Relaxed structures: Ga2BSbAs2

Films of Ga2BSbAs2 with (11-20) faces were cut to different thicknesses. Each has the bulk's composition, and bare surfaces. Indices refer to the conventional cell of the ordered crystal (P3m1). The in-plane lattice was held at the bulk's, and all atoms relaxed.

Ga2BSbAs2 (P3m1), relaxed in r2SCAN+D3(BJ)-ATM:
{"group": "P3m1", "cell": {"a": 3.89, "c": 9.62}, "sites": [["As", "1a", 0, 0, 0.2319], ["As", "1c", "2/3", "1/3", 0.5749], ["B", "1a", 0, 0, 0.0158], ["Ga", "1b", "1/3", "2/3", 0.6655], ["Ga", "1c", "2/3", "1/3", 0.3223], ["Sb", "1b", "1/3", "2/3", 0.9396]]}

The (11-20) surface of Ga2BSbAs2 (P3m1), 3.9 Å film, relaxed in r2SCAN:
12
Lattice="9.6536 0 0 0 6.7624 0 0 0 14.9453" pbc="T T F"
As 7.552 3.478 6.218
As 4.258 5.888 6.204
Sb 0.641 1.284 6.468
B 9.342 3.231 7.108
Ga 6.445 5.427 7.153
Ga 3.136 0.979 7.294
Ga 3.136 4.36 7.651
Ga 6.445 2.046 7.792
B 9.342 6.613 7.838
Sb 0.641 4.665 8.477
As 7.552 0.097 8.727
As 4.258 2.506 8.741

The (11-20) surface of Ga2BSbAs2 (P3m1), 3.9 Å film, relaxed in PBEsol:
12
Lattice="9.6287 0 0 0 6.7385 0 0 0 14.9453" pbc="T T F"
As 7.539 3.456 6.198
As 4.251 5.879 6.188
Sb 0.635 1.286 6.478
B 9.312 3.219 7.113
Ga 6.43 5.398 7.159
Ga 3.126 0.978 7.31
Ga 3.126 4.347 7.636
Ga 6.43 2.029 7.787
B 9.312 6.588 7.832
Sb 0.635 4.655 8.468
As 7.539 0.086 8.747
As 4.251 2.51 8.757

The (11-20) surface of Ga2BSbAs2 (P3m1), 3.9 Å film, relaxed in r2SCAN+D3(BJ)-ATM:
12
Lattice="9.6203 0 0 0 6.7382 0 0 0 14.9453" pbc="T T F"
As 7.525 3.466 6.209
As 4.243 5.869 6.197
Sb 0.638 1.273 6.461
B 9.31 3.217 7.103
Ga 6.424 5.411 7.153
Ga 3.126 0.979 7.295
Ga 3.126 4.348 7.65
Ga 6.424 2.042 7.793
B 9.31 6.586 7.843
Sb 0.638 4.642 8.484
As 7.525 0.097 8.736
As 4.243 2.5 8.749

The (11-20) surface of Ga2BSbAs2 (P3m1), 5.8 Å film, relaxed in r2SCAN:
18
Lattice="9.6536 0 0 0 6.7624 0 0 0 16.8906" pbc="T T F"
As 7.506 3.352 6.216
As 4.068 5.608 6.189
Sb 0.509 1.16 6.41
Ga 3.131 0.974 6.837
Ga 6.414 5.468 6.777
B 9.365 3.231 6.959
As 7.501 0.124 8.445
B 9.578 0.1 8.445
As 4.268 2.444 8.445
Ga 6.746 2.446 8.445
Sb 0.667 4.654 8.445
Ga 3.374 4.745 8.445
B 9.365 3.231 9.931
Ga 3.131 0.974 10.054
Ga 6.414 5.468 10.114
Sb 0.509 1.16 10.481
As 7.506 3.352 10.674
As 4.068 5.608 10.701

The (11-20) surface of Ga2BSbAs2 (P3m1), 5.8 Å film, relaxed in PBEsol:
18
Lattice="9.6287 0 0 0 6.7385 0 0 0 16.8906" pbc="T T F"
As 7.503 3.329 6.2
As 4.042 5.577 6.181
Sb 0.491 1.158 6.435
Ga 6.39 5.438 6.783
Ga 3.116 0.966 6.862
B 9.339 3.219 6.994
As 7.484 0.123 8.445
B 9.554 0.096 8.445
As 4.277 2.452 8.445
Ga 6.769 2.464 8.445
Sb 0.664 4.648 8.445
Ga 3.37 4.75 8.445
B 9.339 3.219 9.897
Ga 3.116 0.966 10.029
Ga 6.39 5.438 10.108
Sb 0.491 1.158 10.456
As 7.503 3.329 10.69
As 4.042 5.577 10.71

The (11-20) surface of Ga2BSbAs2 (P3m1), 5.8 Å film, relaxed in r2SCAN+D3(BJ)-ATM:
18
Lattice="9.6203 0 0 0 6.7382 0 0 0 16.8906" pbc="T T F"
As 7.477 3.34 6.215
As 4.05 5.585 6.189
Sb 0.509 1.151 6.41
Ga 3.123 0.973 6.836
Ga 6.392 5.452 6.777
B 9.334 3.218 6.957
As 7.473 0.126 8.445
B 9.546 0.097 8.445
As 4.254 2.437 8.445
Ga 6.725 2.443 8.445
Sb 0.666 4.634 8.445
Ga 3.363 4.731 8.445
B 9.334 3.218 9.933
Ga 3.123 0.973 10.054
Ga 6.392 5.452 10.114
Sb 0.509 1.151 10.481
As 7.477 3.34 10.676
As 4.05 5.585 10.702

The (11-20) surface of Ga2BSbAs2 (P3m1), 7.8 Å film, relaxed in r2SCAN:
24
Lattice="9.6536 0 0 0 6.7624 0 0 0 18.836" pbc="T T F"
As 4.092 5.611 6.141
As 7.516 3.361 6.18
Sb 0.484 1.14 6.468
Ga 3.081 0.9 6.92
Ga 6.41 5.429 6.85
B 9.345 3.219 7.001
Ga 6.639 2.371 8.296
Ga 3.331 4.657 8.289
B 9.542 0.049 8.466
As 7.474 0.092 8.499
As 4.19 2.374 8.468
Sb 0.646 4.607 8.482
As 7.474 3.473 10.337
Sb 0.646 1.226 10.354
B 9.542 3.431 10.37
As 4.19 5.755 10.368
Ga 3.331 1.276 10.547
Ga 6.639 5.752 10.54
B 9.345 6.601 11.835
Ga 3.081 4.281 11.915
Ga 6.41 2.048 11.986
Sb 0.484 4.521 12.368
As 4.092 2.229 12.695
As 7.516 6.742 12.655

The (11-20) surface of Ga2BSbAs2 (P3m1), 7.8 Å film, relaxed in PBEsol:
24
Lattice="9.6287 0 0 0 6.7385 0 0 0 18.836" pbc="T T F"
As 4.075 5.578 6.131
As 7.515 3.341 6.162
Sb 0.466 1.141 6.498
Ga 3.062 0.88 6.947
Ga 6.391 5.398 6.863
B 9.322 3.213 7.026
Ga 6.632 2.375 8.285
Ga 3.321 4.652 8.29
B 9.518 0.049 8.48
As 7.46 0.094 8.508
As 4.182 2.371 8.472
Sb 0.641 4.599 8.493
Sb 0.641 1.23 10.343
As 7.46 3.464 10.328
B 9.518 3.419 10.356
As 4.182 5.74 10.364
Ga 3.321 1.282 10.546
Ga 6.632 5.744 10.551
B 9.322 6.583 11.81
Ga 3.062 4.249 11.889
Ga 6.391 2.029 11.973
Sb 0.466 4.51 12.338
As 4.075 2.209 12.705
As 7.515 6.711 12.674

The (11-20) surface of Ga2BSbAs2 (P3m1), 7.8 Å film, relaxed in r2SCAN+D3(BJ)-ATM:
24
Lattice="9.6203 0 0 0 6.7382 0 0 0 18.836" pbc="T T F"
As 4.077 5.589 6.14
As 7.487 3.348 6.179
Sb 0.482 1.131 6.469
Ga 3.071 0.897 6.925
Ga 6.388 5.413 6.854
B 9.314 3.207 7.002
Ga 6.616 2.366 8.295
Ga 3.319 4.643 8.288
B 9.511 0.048 8.469
As 7.447 0.093 8.503
As 4.175 2.367 8.473
Sb 0.646 4.589 8.484
As 7.447 3.462 10.333
Sb 0.646 1.22 10.352
B 9.511 3.417 10.367
As 4.175 5.736 10.363
Ga 3.319 1.274 10.548
Ga 6.616 5.735 10.541
B 9.314 6.576 11.834
Ga 3.071 4.267 11.911
Ga 6.388 2.044 11.982
Sb 0.482 4.501 12.367
As 4.077 2.22 12.696
As 7.487 6.717 12.657

The (11-20) surface of Ga2BSbAs2 (P3m1), 9.7 Å film, relaxed in r2SCAN:
30
Lattice="9.6536 0 0 0 6.7624 0 0 0 20.7813" pbc="T T F"
As 4.064 5.575 6.143
As 7.495 3.324 6.186
Sb 0.475 1.123 6.487
Ga 6.393 5.403 6.812
Ga 3.079 0.879 6.89
B 9.314 3.198 7.022
Ga 6.665 2.358 8.346
Ga 3.295 4.635 8.304
As 7.467 0.075 8.432
As 4.211 2.375 8.392
B 9.54 0.047 8.498
Sb 0.63 4.595 8.49
Sb 0.623 1.19 10.391
Ga 3.317 1.244 10.391
B 9.557 3.432 10.391
As 7.477 3.455 10.391
As 4.1 5.697 10.391
Ga 6.542 5.717 10.391
B 9.54 0.047 12.283
As 7.467 0.075 12.349
Sb 0.63 4.595 12.291
As 4.211 2.375 12.389
Ga 6.665 2.358 12.436
Ga 3.295 4.635 12.477
B 9.314 3.198 13.76
Ga 3.079 0.879 13.891
Ga 6.393 5.403 13.97
Sb 0.475 1.123 14.294
As 7.495 3.324 14.595
As 4.064 5.575 14.638

The (11-20) surface of Ga2BSbAs2 (P3m1), 9.7 Å film, relaxed in PBEsol:
30
Lattice="9.6287 0 0 0 6.7385 0 0 0 20.7813" pbc="T T F"
As 4.046 5.547 6.137
As 7.489 3.299 6.167
Sb 0.457 1.123 6.528
Ga 6.374 5.369 6.822
Ga 3.062 0.863 6.923
B 9.28 3.189 7.054
Ga 6.671 2.361 8.342
Ga 3.279 4.629 8.302
As 7.454 0.072 8.436
As 4.213 2.378 8.393
B 9.518 0.044 8.52
Sb 0.622 4.582 8.504
Sb 0.617 1.19 10.391
Ga 3.309 1.254 10.391
As 7.476 3.446 10.391
B 9.546 3.421 10.391
As 4.076 5.679 10.391
Ga 6.514 5.697 10.391
B 9.518 0.044 12.262
As 7.454 0.072 12.345
Sb 0.622 4.582 12.277
As 4.213 2.378 12.388
Ga 6.671 2.361 12.439
Ga 3.279 4.629 12.479
B 9.28 3.189 13.727
Ga 3.062 0.863 13.858
Ga 6.374 5.369 13.959
Sb 0.457 1.123 14.254
As 7.489 3.299 14.614
As 4.046 5.547 14.644

The (11-20) surface of Ga2BSbAs2 (P3m1), 9.7 Å film, relaxed in r2SCAN+D3(BJ)-ATM:
30
Lattice="9.6203 0 0 0 6.7382 0 0 0 20.7813" pbc="T T F"
As 4.048 5.553 6.147
As 7.465 3.31 6.189
Sb 0.473 1.115 6.492
Ga 6.371 5.387 6.818
Ga 3.07 0.877 6.897
B 9.281 3.185 7.026
Ga 6.644 2.353 8.35
Ga 3.283 4.621 8.309
As 7.44 0.075 8.439
As 4.198 2.369 8.399
B 9.51 0.045 8.504
Sb 0.629 4.576 8.495
Sb 0.624 1.186 10.391
Ga 3.305 1.243 10.391
As 7.452 3.443 10.391
B 9.527 3.419 10.391
As 4.084 5.677 10.391
Ga 6.517 5.696 10.391
B 9.51 0.045 12.277
As 7.44 0.075 12.342
Sb 0.629 4.576 12.286
As 4.198 2.369 12.382
Ga 6.644 2.353 12.431
Ga 3.283 4.621 12.473
B 9.281 3.185 13.755
Ga 3.07 0.877 13.885
Ga 6.371 5.387 13.964
Sb 0.473 1.115 14.289
As 7.465 3.31 14.592
As 4.048 5.553 14.634
